Relaxed structures: ScFeGe

One point defect at a time was put into ScFeGe: Fe vacancy; Ge vacancy (next to 6 Fe and 3 Sc); Ge vacancy (next to 3 Fe and 6 Sc). The perfect cell has 27 atoms. Its lattice was held, and the atoms relaxed.

A neutral Fe vacancy in ScFeGe (P31m), 27-atom cell, spin-polarized, relaxed in PBE:
26
Lattice="-3.2396 5.6112 -3.9601 -6.4792 0 3.9601 3.2396 5.6112 3.9601" pbc="T T T"
Sc -5.959 5.611 -1.953
Ge -3.173 5.611 -2.043
Sc -1.861 3.208 -1.934
Sc -1.861 8.014 -1.934
Fe -1.791 5.611 -0.055
Fe -0.788 1.258 0.029
Fe -3.967 4.322 -0.04
Fe -3.967 6.901 -0.04
Fe -0.788 9.965 0.029
Sc -1.881 3.254 1.938
Sc -6.016 5.611 1.947
Sc -1.881 7.968 1.938
Sc -5.1 2.38 1.982
Ge -3.258 5.611 1.953
Sc 0.507 5.611 1.984
Sc -5.1 8.842 1.982
Ge -3.192 1.936 3.956
Ge -6.459 3.734 3.965
Ge -0.045 3.756 3.957
Fe -3.952 4.361 3.97
Fe -1.833 5.611 4.016
Fe -3.952 6.861 3.97
Ge -6.459 7.488 3.965
Ge -0.045 7.466 3.957
Ge -3.192 9.286 3.956
Ge -3.208 5.611 6.027

A neutral Ge vacancy (next to 6 Fe and 3 Sc) in ScFeGe (P31m), 27-atom cell, spin-polarized, relaxed in PBE:
{"group": "R3m", "cell": {"a": 11.222, "c": 11.88}, "sites": [["Fe", "9b", 0.0729, 0.1458, 0.3365], ["Fe", "9b", 0.0737, 0.1475, 0.9937], ["Fe", "9b", 0.0786, 0.1572, 0.6683], ["Ge", "3a", 0, 0, 0.5069], ["Ge", "3a", 0, 0, 0.8266], ["Ge", "18c", 0.0017, 0.3381, 0.6669], ["Sc", "9b", 0.1934, 0.3869, 0.1711], ["Sc", "9b", 0.1938, 0.3875, 0.4989], ["Sc", "9b", 0.2153, 0.4305, 0.8309]]}

A neutral Ge vacancy (next to 3 Fe and 6 Sc) in ScFeGe (P31m), 27-atom cell, spin-polarized, relaxed in PBE:
{"group": "R3", "cell": {"a": 11.222, "c": 11.88}, "sites": [["Fe", "9b", 0.0578, 0.4757, 0.3377], ["Fe", "9b", 0.0729, 0.4858, 0.0069], ["Fe", "9b", 0.076, 0.2548, 0.9877], ["Ge", "3a", 0, 0, 0.3389], ["Ge", "3a", 0, 0, 0.9926], ["Ge", "9b", 0.0019, 0.6683, 0.0007], ["Ge", "9b", 0.0073, 0.3529, 0.8335], ["Sc", "9b", 0.1864, 0.1454, 0.1667], ["Sc", "9b", 0.1872, 0.1433, 0.5067], ["Sc", "9b", 0.1983, 0.7305, 0.4941]]}
